Relaxed structures: CrTaS4

Biaxial strain was applied to CrTaS4 in the (0001) plane. Positive strain is tensile. The atoms and the rest of the lattice relaxed, so that the only stress is the imposed one.

CrTaS4 (P-6m2), +1.5% biaxial strain in the (0001) plane, relaxed in rev-vdW-DF2 (VASP):
{"group": "P-6m2", "cell": {"a": 3.24, "c": 11.987}, "sites": [["Cr", "1e", "2/3", "1/3", 0], ["S", "2h", "1/3", "2/3", 0.1181], ["S", "2i", "2/3", "1/3", 0.3669], ["Ta", "1d", "1/3", "2/3", 0.5]]}

CrTaS4 (P-6m2), +3% biaxial strain in the (0001) plane, relaxed in rev-vdW-DF2 (VASP):
{"group": "P-6m2", "cell": {"a": 3.287, "c": 11.915}, "sites": [["Cr", "1e", "2/3", "1/3", 0], ["S", "2h", "1/3", "2/3", 0.1178], ["S", "2i", "2/3", "1/3", 0.3675], ["Ta", "1d", "1/3", "2/3", 0.5]]}

CrTaS4 (P-6m2), +4.5% biaxial strain in the (0001) plane, relaxed in rev-vdW-DF2 (VASP):
{"group": "P-6m2", "cell": {"a": 3.335, "c": 11.811}, "sites": [["Cr", "1e", "2/3", "1/3", 0], ["S", "2h", "1/3", "2/3", 0.1176], ["S", "2i", "2/3", "1/3", 0.3677], ["Ta", "1d", "1/3", "2/3", 0.5]]}

CrTaS4 (P-6m2), +4.5% biaxial strain in the (0001) plane, other dimensions held, relaxed in rev-vdW-DF2 (VASP):
{"group": "P-6m2", "cell": {"a": 3.335, "c": 12.036}, "sites": [["Cr", "1e", "2/3", "1/3", 0], ["S", "2h", "1/3", "2/3", 0.1158], ["S", "2i", "2/3", "1/3", 0.37], ["Ta", "1d", "1/3", "2/3", 0.5]]}
